Relaxed structures: Ti6Ga2P

In Ti6Ga2P, one Ga atom in 6 was replaced by Al, Ge or In. All runs used one cell of 27 atoms, in which the atoms and the lattice relaxed.

Ti6Ga2P (P-62m), relaxed in vdW-DF3-opt2 (Quantum ESPRESSO):
{"group": "P-62m", "cell": {"a": 6.908, "c": 3.418}, "sites": [["Ga", "2c", "1/3", "2/3", 0], ["P", "1b", 0, 0, 0.5], ["Ti", "3f", 0, 0.2547, 0], ["Ti", "3g", 0, 0.6102, 0.5]]}

Ti6Ga2P (P-62m), relaxed in r2SCAN+SOC (our DFT code):
{"group": "P-62m", "cell": {"a": 6.941, "c": 3.425}, "sites": [["Ga", "2c", "1/3", "2/3", 0], ["P", "1b", 0, 0, 0.5], ["Ti", "3f", 0, 0.2535, 0], ["Ti", "3g", 0, 0.6091, 0.5]]}

Ti6Ga2P (P-62m), relaxed in HSE06 (our DFT code):
{"group": "P-62m", "cell": {"a": 6.919, "c": 3.415}, "sites": [["Ga", "2c", "1/3", "2/3", 0], ["P", "1b", 0, 0, 0.5], ["Ti", "3f", 0, 0.252, 0], ["Ti", "3g", 0, 0.6098, 0.5]]}

Al substituting for Ga in Ti6Ga2P (P-62m), 1 in 6, relaxed in r2SCAN (our DFT code):
{"group": "R3", "cell": {"a": 12.069, "c": 10.233}, "sites": [["Al", "3a", 0, 0, 0.3337], ["Ga", "3a", 0, 0, 0.0036], ["Ga", "3a", 0, 0, 0.6627], ["Ga", "9b", 0.0003, 0.334, 0.3334], ["P", "9b", 0.0009, 0.6667, 0.5], ["Ti", "9b", 0.0721, 0.2016, 0.8333], ["Ti", "9b", 0.0735, 0.2052, 0.4996], ["Ti", "9b", 0.0735, 0.2047, 0.1671], ["Ti", "9b", 0.1685, 0.7527, 0.0001], ["Ti", "9b", 0.1693, 0.751, 0.3327], ["Ti", "9b", 0.1696, 0.7514, 0.6672]]}

Al substituting for Ga in Ti6Ga2P (P-62m), 1 in 6, relaxed in PBEsol (our DFT code):
{"group": "R3", "cell": {"a": 11.974, "c": 10.162}, "sites": [["Al", "3a", 0, 0, 0.3337], ["Ga", "3a", 0, 0, 0.0034], ["Ga", "3a", 0, 0, 0.6629], ["Ga", "9b", 0.0003, 0.334, 0.3334], ["P", "9b", 0.001, 0.6668, 0.5], ["Ti", "9b", 0.0734, 0.2023, 0.8333], ["Ti", "9b", 0.0748, 0.206, 0.4998], ["Ti", "9b", 0.0749, 0.2055, 0.1669], ["Ti", "9b", 0.1686, 0.7528, 0], ["Ti", "9b", 0.1695, 0.751, 0.3327], ["Ti", "9b", 0.1698, 0.7515, 0.6673]]}

Al substituting for Ga in Ti6Ga2P (P-62m), 1 in 6, relaxed in vdW-DF3-opt2 (Quantum ESPRESSO):
{"group": "R3", "cell": {"a": 12.007, "c": 10.224}, "sites": [["Al", "3a", 0, 0, 0.3337], ["Ga", "3a", 0, 0, 0.0033], ["Ga", "3a", 0, 0, 0.6631], ["Ga", "9b", 0.0003, 0.3341, 0.3334], ["P", "9b", 0.0009, 0.6668, 0.5], ["Ti", "9b", 0.0729, 0.2021, 0.8333], ["Ti", "9b", 0.0743, 0.2056, 0.4997], ["Ti", "9b", 0.0743, 0.2052, 0.167], ["Ti", "9b", 0.1693, 0.7531, 0.0001], ["Ti", "9b", 0.1701, 0.7514, 0.3328], ["Ti", "9b", 0.1703, 0.7518, 0.6672]]}

Al substituting for Ga in Ti6Ga2P (P-62m), 1 in 6, relaxed in r2SCAN+SOC (our DFT code):
{"group": "R3", "cell": {"a": 12.069, "c": 10.231}, "sites": [["Al", "3a", 0, 0, 0.3337], ["Ga", "3a", 0, 0, 0.0036], ["Ga", "3a", 0, 0, 0.6626], ["Ga", "9b", 0.0003, 0.334, 0.3334], ["P", "9b", 0.0009, 0.6667, 0.5], ["Ti", "9b", 0.0721, 0.2016, 0.8333], ["Ti", "9b", 0.0735, 0.2052, 0.4996], ["Ti", "9b", 0.0735, 0.2047, 0.1671], ["Ti", "9b", 0.1685, 0.7527, 0.0001], ["Ti", "9b", 0.1694, 0.751, 0.3327], ["Ti", "9b", 0.1696, 0.7515, 0.6672]]}

Al substituting for Ga in Ti6Ga2P (P-62m), 1 in 6, relaxed in HSE06 (our DFT code):
{"group": "R3", "cell": {"a": 12.027, "c": 10.202}, "sites": [["Al", "3a", 0, 0, 0.3337], ["Ga", "3a", 0, 0, 0.0035], ["Ga", "3a", 0, 0, 0.6628], ["Ga", "9b", 0.0002, 0.334, 0.3334], ["P", "9b", 0.0008, 0.6667, 0.5], ["Ti", "9b", 0.0726, 0.202, 0.8334], ["Ti", "9b", 0.0737, 0.2052, 0.4995], ["Ti", "9b", 0.0739, 0.2048, 0.1671], ["Ti", "9b", 0.1675, 0.7519, 0], ["Ti", "9b", 0.1683, 0.7505, 0.3328], ["Ti", "9b", 0.1684, 0.7509, 0.6671]]}

Ge substituting for Ga in Ti6Ga2P (P-62m), 1 in 6, relaxed in r2SCAN (our DFT code):
{"group": "R3", "cell": {"a": 11.991, "c": 10.302}, "sites": [["Ga", "3a", 0, 0, 0.3367], ["Ga", "3a", 0, 0, 0.6633], ["Ga", "9b", 0.0004, 0.3337, 0.6667], ["Ge", "3a", 0, 0, 0], ["P", "9b", 0.0003, 0.6669, 0.8333], ["Ti", "9b", 0.0717, 0.2007, 0.8333], ["Ti", "9b", 0.0719, 0.2006, 0.1667], ["Ti", "9b", 0.0732, 0.204, 0.4999], ["Ti", "9b", 0.1683, 0.751, 0.3331], ["Ti", "9b", 0.1684, 0.7513, 0.0003], ["Ti", "9b", 0.1684, 0.7507, 0.6666]]}

Ge substituting for Ga in Ti6Ga2P (P-62m), 1 in 6, relaxed in PBEsol (our DFT code):
{"group": "R3", "cell": {"a": 11.902, "c": 10.219}, "sites": [["Ga", "3a", 0, 0, 0.3364], ["Ga", "3a", 0, 0, 0.6636], ["Ga", "9b", 0.0003, 0.3336, 0.6667], ["Ge", "3a", 0, 0, 0], ["P", "9b", 0.0004, 0.6669, 0.8333], ["Ti", "9b", 0.0728, 0.2013, 0.8335], ["Ti", "9b", 0.073, 0.2012, 0.1665], ["Ti", "9b", 0.0743, 0.2044, 0.4999], ["Ti", "9b", 0.1685, 0.7511, 0.3332], ["Ti", "9b", 0.1686, 0.751, 0.6666], ["Ti", "9b", 0.1686, 0.7514, 0.0003]]}

Ge substituting for Ga in Ti6Ga2P (P-62m), 1 in 6, relaxed in vdW-DF3-opt2 (Quantum ESPRESSO):
{"group": "R3", "cell": {"a": 11.942, "c": 10.27}, "sites": [["Ga", "3a", 0, 0, 0.3363], ["Ga", "3a", 0, 0, 0.6637], ["Ga", "9b", 0.0003, 0.3336, 0.6667], ["Ge", "3a", 0, 0, 0], ["P", "9b", 0.0004, 0.6669, 0.8333], ["Ti", "9b", 0.0724, 0.2011, 0.8335], ["Ti", "9b", 0.0726, 0.201, 0.1665], ["Ti", "9b", 0.0738, 0.2042, 0.4999], ["Ti", "9b", 0.1691, 0.7513, 0.3332], ["Ti", "9b", 0.1691, 0.7512, 0.6665], ["Ti", "9b", 0.1692, 0.7517, 0.0003]]}

Ge substituting for Ga in Ti6Ga2P (P-62m), 1 in 6, relaxed in r2SCAN+SOC (our DFT code):
{"group": "R3", "cell": {"a": 11.992, "c": 10.299}, "sites": [["Ga", "3a", 0, 0, 0.67], ["Ga", "3a", 0, 0, 0.9967], ["Ga", "9b", 0.0004, 0.3337, 0], ["Ge", "3a", 0, 0, 0.3333], ["P", "9b", 0.0004, 0.6669, 0.1667], ["Ti", "9b", 0.0717, 0.2008, 0.1666], ["Ti", "9b", 0.0718, 0.2007, 0.5001], ["Ti", "9b", 0.0732, 0.204, 0.8333], ["Ti", "9b", 0.1684, 0.751, 0.6665], ["Ti", "9b", 0.1684, 0.7513, 0.3337], ["Ti", "9b", 0.1685, 0.7507, 0.9999]]}

Ge substituting for Ga in Ti6Ga2P (P-62m), 1 in 6, relaxed in HSE06 (our DFT code):
{"group": "R3", "cell": {"a": 11.954, "c": 10.262}, "sites": [["Ga", "3a", 0, 0, 0.6703], ["Ga", "3a", 0, 0, 0.9963], ["Ga", "9b", 0.0005, 0.3337, 0.0001], ["Ge", "3a", 0, 0, 0.3334], ["P", "9b", 0.0004, 0.6669, 0.1667], ["Ti", "9b", 0.072, 0.2007, 0.1666], ["Ti", "9b", 0.0723, 0.2006, 0.5001], ["Ti", "9b", 0.0737, 0.2044, 0.8332], ["Ti", "9b", 0.1672, 0.7504, 0.6664], ["Ti", "9b", 0.1673, 0.7508, 0.3336], ["Ti", "9b", 0.1675, 0.7499, 0]]}

In substituting for Ga in Ti6Ga2P (P-62m), 1 in 6, relaxed in r2SCAN (our DFT code):
{"group": "R3", "cell": {"a": 12.112, "c": 10.301}, "sites": [["Ga", "3a", 0, 0, 0.33], ["Ga", "3a", 0, 0, 0.6693], ["Ga", "9b", 0.0005, 0.3335, 0.0001], ["In", "3a", 0, 0, 0.0011], ["P", "9b", 0.002, 0.6675, 0.1666], ["Ti", "9b", 0.0719, 0.2016, 0.4997], ["Ti", "9b", 0.0757, 0.2096, 0.1693], ["Ti", "9b", 0.076, 0.2086, 0.831], ["Ti", "9b", 0.1646, 0.7535, 0.6662], ["Ti", "9b", 0.1686, 0.7505, 0.999], ["Ti", "9b", 0.1688, 0.751, 0.3346]]}

In substituting for Ga in Ti6Ga2P (P-62m), 1 in 6, relaxed in PBEsol (our DFT code):
{"group": "R3", "cell": {"a": 12.016, "c": 10.226}, "sites": [["Ga", "3a", 0, 0, 0.0024], ["Ga", "3a", 0, 0, 0.6635], ["Ga", "9b", 0.0005, 0.3334, 0.3335], ["In", "3a", 0, 0, 0.3344], ["P", "9b", 0.0021, 0.6676, 0.4999], ["Ti", "9b", 0.073, 0.2023, 0.8331], ["Ti", "9b", 0.077, 0.2101, 0.5026], ["Ti", "9b", 0.0773, 0.2092, 0.1644], ["Ti", "9b", 0.1648, 0.7536, 0.9996], ["Ti", "9b", 0.1688, 0.7506, 0.3322], ["Ti", "9b", 0.1691, 0.7511, 0.668]]}

In substituting for Ga in Ti6Ga2P (P-62m), 1 in 6, relaxed in vdW-DF3-opt2 (Quantum ESPRESSO):
{"group": "R3", "cell": {"a": 12.052, "c": 10.286}, "sites": [["Ga", "3a", 0, 0, 0.0024], ["Ga", "3a", 0, 0, 0.6635], ["Ga", "9b", 0.0006, 0.3335, 0.3335], ["In", "3a", 0, 0, 0.3344], ["P", "9b", 0.0021, 0.6676, 0.4999], ["Ti", "9b", 0.0725, 0.2021, 0.833], ["Ti", "9b", 0.0764, 0.2099, 0.5027], ["Ti", "9b", 0.0767, 0.209, 0.1643], ["Ti", "9b", 0.1653, 0.7541, 0.9996], ["Ti", "9b", 0.1693, 0.7509, 0.3323], ["Ti", "9b", 0.1697, 0.7514, 0.668]]}

In substituting for Ga in Ti6Ga2P (P-62m), 1 in 6, relaxed in r2SCAN+SOC (our DFT code):
{"group": "R3", "cell": {"a": 12.109, "c": 10.303}, "sites": [["Ga", "3a", 0, 0, 0.33], ["Ga", "3a", 0, 0, 0.6693], ["Ga", "9b", 0.0005, 0.3335, 0.0001], ["In", "3a", 0, 0, 0.001], ["P", "9b", 0.0019, 0.6675, 0.1666], ["Ti", "9b", 0.0718, 0.2017, 0.4997], ["Ti", "9b", 0.0756, 0.2096, 0.1693], ["Ti", "9b", 0.0759, 0.2086, 0.831], ["Ti", "9b", 0.1646, 0.7535, 0.6662], ["Ti", "9b", 0.1686, 0.7505, 0.9991], ["Ti", "9b", 0.1689, 0.751, 0.3345]]}

In substituting for Ga in Ti6Ga2P (P-62m), 1 in 6, relaxed in HSE06 (our DFT code):
{"group": "R3", "cell": {"a": 12.068, "c": 10.28}, "sites": [["Ga", "3a", 0, 0, 0.3297], ["Ga", "3a", 0, 0, 0.6697], ["Ga", "9b", 0.0003, 0.3333, 0.0001], ["In", "3a", 0, 0, 0.0011], ["P", "9b", 0.0019, 0.6676, 0.1666], ["Ti", "9b", 0.0725, 0.2019, 0.4997], ["Ti", "9b", 0.0763, 0.2098, 0.1692], ["Ti", "9b", 0.0766, 0.2088, 0.8312], ["Ti", "9b", 0.163, 0.7524, 0.6662], ["Ti", "9b", 0.1671, 0.7499, 0.9991], ["Ti", "9b", 0.1672, 0.7502, 0.3345]]}
